Triclinic Al4Se3S3 from first principles

This crystal was built from Al2Se3 (Cc) by replacing 50% of the Se by S in an ordered pattern.

Structure relaxed by HSE06 in our DFT code. Relaxed separately: r2SCAN (our DFT code) and the machine-learned potential PET-OMAD-S+D3(BJ).

Computing times, on virtual CPUs of a shared AMD EPYC server
Method | k-points | One run
HSE06 (our DFT code) | 3×3×2 | 69 s on 1 CPU
r2SCAN (our DFT code) | 5×5×4 | 1.8 min on 1 CPU
r2SCAN+rVV10 (our DFT code) | 5×5×4 | 72 s on 1 CPU
PBE0 (our DFT code) | 3×3×2 | 85 s on 1 CPU
PET-OMAD-S+D3(BJ) | n/a | under 1 s on 1 CPU
One run is the wall time to compute the 10-atom cell from scratch, at fixed geometry with those k-points, plus any analysis of its bands, orbitals and charges, which differs between methods. Semilocal runs correct the energies, forces and stresses of HSE06 (our DFT code) and PBE0 (our DFT code) for a coarse k-mesh, and a single run's time leaves them out.

The formation energy's elemental references include the S8 molecule. The HSE06 k-mesh is coarse, which can put its gap about 0.05 eV off.

Triclinic, P1 (No. 1), with a = 6.677 Å, b = 6.748 Å, c = 7.118 Å, α = 63.3°, β = 63.1°, γ = 60.5°
Al (0.071, 0.937, 0.997), (0.944, 0.064, 0.496), (0.573, 0.763, 0.512), (0.755, 0.574, 0.007)
S (0.447, 0.653, 0.889), (0.812, 0.929, 0.875), (0.942, 0.801, 0.376)
Se (0.621, 0.444, 0.404), (0.310, 0.112, 0.345), (0.107, 0.305, 0.849)

At 0 K, HSE06 finds no imaginary vibration at the zone centre. Its HSE06 energy of mixing from Al2Se3 and Al2S3 in the Cc structure is +5 meV/atom.

Band gap (eV): HSE06 gives 3.17, r2SCAN gives 2.76
Formation energy (eV/atom): HSE06 gives −1.090, r2SCAN gives −1.133, PET-OMAD-S+D3(BJ) gives −0.934
Volume per atom (Å³): HSE06 gives 23.82, r2SCAN gives 23.68, PET-OMAD-S+D3(BJ) gives 21.69
Bulk modulus (GPa): PET-OMAD-S+D3(BJ) gives 41

In HSE06 the gap is nearly direct. Local-orbital LDA in the program PySCF disagrees on the band gap, giving 1.95 eV. RPA@r2SCAN in the program VASP has no result, as it didn't converge within the allowed steps.